Crystal record: Al4ZrGeS10 (Amm2)

Al4ZrGeS10 was built from Al4ZrTiO10 (Amm2; itself made from Al2TiO5 by substitution) by replacing Ti by Ge, then replacing O by S.

How was it computed?
The geometry is from r2SCAN (VASP, 520 eV cutoff) under symmetry constraints. Single-point runs followed with the hybrid HSE06 (VASP). Values from PBEsol (GPAW) follow a separate relaxation.

Computing times, on virtual CPUs of a shared Intel Xeon server
Method | k-points | One run
r2SCAN (VASP) | 3×7×7 | not given
r2SCAN (GPAW) | 3×7×7 | 14 min on 8 CPUs
PBEsol (GPAW) | 3×7×7 | 4.3 min on 8 CPUs
LAK (VASP) | 3×7×7 | not given
TASK (GPAW) | 3×7×7 | 14 min on 6 CPUs
DSH (VASP) | 2×4×4 | not given
HSE06 (VASP) | 2×4×4 | not given
One run is the wall time to compute the 16-atom cell from scratch, at fixed geometry with those k-points, plus any analysis of its bands, orbitals and charges, which differs between methods. One run of DSH (VASP) leaves out the run for its permittivity. Semilocal runs correct the energies, forces and stresses of HSE06 (VASP) for a coarse k-mesh, and a single run's time leaves them out.

The formation energy's elemental references include the S8 molecule. The HSE06 k-mesh is coarse, which can put its gap about 0.05 eV off.

Where are the atoms?
data_Al4ZrGeS10
_symmetry_space_group_name_H-M 'Amm2'
_symmetry_Int_Tables_number 38
_cell_length_a 11.703
_cell_length_b 4.777
_cell_length_c 11.843
_cell_angle_alpha 90
_cell_angle_beta 90
_cell_angle_gamma 90
loop_
_atom_site_label
_atom_site_fract_x
_atom_site_fract_y
_atom_site_fract_z
S1 0.3049 0 0.8132
S2 0.1757 0 0.1819
S3 0.363 0 0.5433
S4 0.1332 0 0.4497
S5 0.5 0 0.2751
S6 0 0 0.7431
Al1 0.1878 0 0.6434
Al2 0.2995 0 0.3541
Ge1 0 0 0.3103
Zr1 0.5 0 0.7001

What does the calculation predict?
Property | Method and value
Band gap (eV) | r2SCAN gives 0.90, HSE06 gives 1.41, PBEsol gives 0.56
Formation energy (eV/atom) | r2SCAN gives −1.007, PBEsol gives −0.912
Volume per atom (Å³) | r2SCAN gives 20.69, PBEsol gives 20.50
Harmonic-mean hole mass (m_e) | r2SCAN gives 0.56, HSE06 gives 0.52, PBEsol gives 0.51

In r2SCAN the gap is indirect; the valence edge is mainly S p; the conduction edge is mainly S p and Ge s.

What is known of its stability?
At 0 K, the machine-learned potential SevenNet-0 finds a vibration that is very soft or unstable.